Relaxed structures: Fe3Co3Ga2

One point defect at a time was put into Fe3Co3Ga2: Ga-on-Fe antisite (next to 6 Co and 2 Fe); Co-on-Ga antisite. The perfect cell has 32 atoms. Its lattice was held, and the atoms relaxed.

A neutral Ga-on-Fe antisite (next to 6 Co and 2 Fe) in Fe3Co3Ga2 (Pmmm), 32-atom cell, spin-polarized, relaxed in r2SCAN:
32
Lattice="7.9074 0 0 0 -7.9962 0 -3.9537 -3.9981 -5.945" pbc="T T T"
Fe 0.009 -3.998 -5.933
Fe 3.944 -3.998 -5.933
Fe 1.977 -7.996 -4.455
Ga 0.019 -9.963 -4.41
Ga 3.935 -9.963 -4.41
Fe -1.977 -7.996 -4.444
Ga 0.019 -6.029 -4.41
Ga 3.935 -6.029 -4.41
Ga -1.977 -3.998 -4.407
Fe 1.977 -3.998 -4.444
Co 1.977 -9.989 -2.975
Co 5.931 -9.97 -2.957
Co 0.004 -7.996 -2.962
Co 3.95 -7.996 -2.962
Co 1.977 -6.003 -2.975
Co 5.931 -6.022 -2.957
Co 0.022 -3.998 -2.973
Co 3.931 -3.998 -2.973
Fe 1.977 -7.996 -1.491
Fe 5.931 -7.996 -1.504
Ga 0.002 -5.998 -1.532
Ga 3.952 -5.998 -1.532
Fe 1.977 -3.998 -1.519
Fe 5.931 -3.998 -1.532
Ga 0.002 -1.998 -1.532
Ga 3.952 -1.998 -1.532
Co 1.977 -5.956 -0.016
Co 5.931 -5.999 -0.006
Fe 0.001 -3.998 -0.011
Fe 3.952 -3.998 -0.011
Co 1.977 -2.04 -0.016
Co 5.931 -1.998 -0.006

A neutral Ga-on-Fe antisite (next to 6 Co and 2 Fe) in Fe3Co3Ga2 (Pmmm), 32-atom cell, spin-polarized, relaxed in PBEsol:
32
Lattice="7.8434 0 0 0 -7.8853 0 -3.9217 -3.9427 -5.796" pbc="T T T"
Fe -1.961 -7.885 -4.353
Fe 1.961 -7.885 -4.353
Fe 1.961 -3.943 -4.357
Ga 0.023 -9.838 -4.34
Ga 3.899 -9.838 -4.34
Ga 0.023 -5.933 -4.34
Ga 3.899 -5.933 -4.34
Ga -1.961 -3.943 -4.344
Co 5.883 -9.836 -2.894
Co 0.009 -7.885 -2.9
Co 3.912 -7.885 -2.9
Co 1.961 -5.916 -2.892
Co 5.883 -5.935 -2.894
Co 0.022 -3.943 -2.889
Co 3.9 -3.943 -2.889
Co 1.961 -1.969 -2.892
Ga -0.003 -5.915 -1.459
Ga 3.925 -5.915 -1.459
Fe 5.883 -3.943 -1.458
Ga -0.003 -1.971 -1.459
Ga 3.925 -1.971 -1.459
Fe 1.961 -7.885 -1.413
Fe 5.883 -7.885 -1.433
Fe 1.961 -3.943 -1.435
Fe 3.959 -7.885 -0.015
Fe 7.806 -7.885 -0.015
Co 1.961 -5.895 -0.014
Co 5.883 -5.902 -0.001
Fe 3.927 -3.943 -0.001
Fe 7.838 -3.943 -0.001
Co 1.961 -1.99 -0.014
Co 5.883 -1.983 -0.001

A neutral Co-on-Ga antisite in Fe3Co3Ga2 (Pmmm), 32-atom cell, spin-polarized, relaxed in r2SCAN:
32
Lattice="7.9074 0 0 0 -7.9962 0 -3.9537 -3.9981 -5.945" pbc="T T T"
Fe 3.954 -11.945 -5.897
Co -1.986 -9.995 -5.921
Co 1.986 -9.995 -5.921
Fe 3.954 -8.045 -5.897
Co 3.954 -9.995 -4.463
Ga 0 -9.995 -4.412
Fe -1.96 -7.979 -4.437
Fe 1.96 -7.979 -4.437
Ga 0 -5.997 -4.415
Ga 3.954 -5.997 -4.414
Fe -1.96 -4.015 -4.437
Fe 1.96 -4.015 -4.437
Co 2.013 -9.995 -3.016
Co 5.894 -9.995 -3.016
Co 0 -8.005 -2.967
Co 3.954 -8.025 -3.006
Co 1.979 -5.997 -2.969
Co 5.929 -5.997 -2.969
Co 0 -3.989 -2.967
Co 3.954 -3.969 -3.006
Fe 1.977 -7.997 -1.5
Fe 5.931 -7.997 -1.5
Ga 0 -5.997 -1.536
Ga 3.954 -5.997 -1.531
Fe 1.977 -3.997 -1.5
Fe 5.931 -3.997 -1.5
Ga 0 -1.999 -1.501
Ga 3.954 -1.999 -1.542
Fe 3.954 -7.994 -0.004
Fe 3.954 -4 -0.004
Co 1.992 -1.999 0
Co 5.915 -1.999 0

A neutral Co-on-Ga antisite in Fe3Co3Ga2 (Pmmm), 32-atom cell, spin-polarized, relaxed in PBEsol:
32
Lattice="7.8434 0 0 0 -7.8853 0 -3.9217 -3.9427 -5.796" pbc="T T T"
Fe 0 -11.823 -5.794
Fe 3.922 -11.798 -5.764
Co -1.972 -9.857 -5.793
Co 1.972 -9.857 -5.793
Fe 0 -7.89 -5.794
Fe 3.922 -7.915 -5.764
Co -1.965 -5.914 -5.792
Co 1.965 -5.914 -5.792
Co 3.922 -9.857 -4.367
Fe -1.958 -7.888 -4.352
Fe 1.958 -7.888 -4.352
Fe -1.958 -3.94 -4.352
Fe 1.958 -3.94 -4.352
Ga 0 -9.857 -4.336
Ga 0 -5.914 -4.334
Ga 3.922 -5.914 -4.331
Co 1.992 -9.857 -2.924
Co 5.852 -9.857 -2.924
Co 0 -7.891 -2.893
Co 3.922 -7.906 -2.912
Co 1.962 -5.914 -2.897
Co 5.881 -5.914 -2.897
Co 0 -3.937 -2.893
Co 3.922 -3.922 -2.912
Ga 3.922 -5.914 -1.467
Ga 0 -1.971 -1.457
Ga 3.922 -1.971 -1.47
Fe 1.964 -7.887 -1.441
Fe 5.88 -7.887 -1.441
Ga 0 -5.914 -1.449
Fe 1.964 -3.941 -1.441
Fe 5.88 -3.941 -1.441
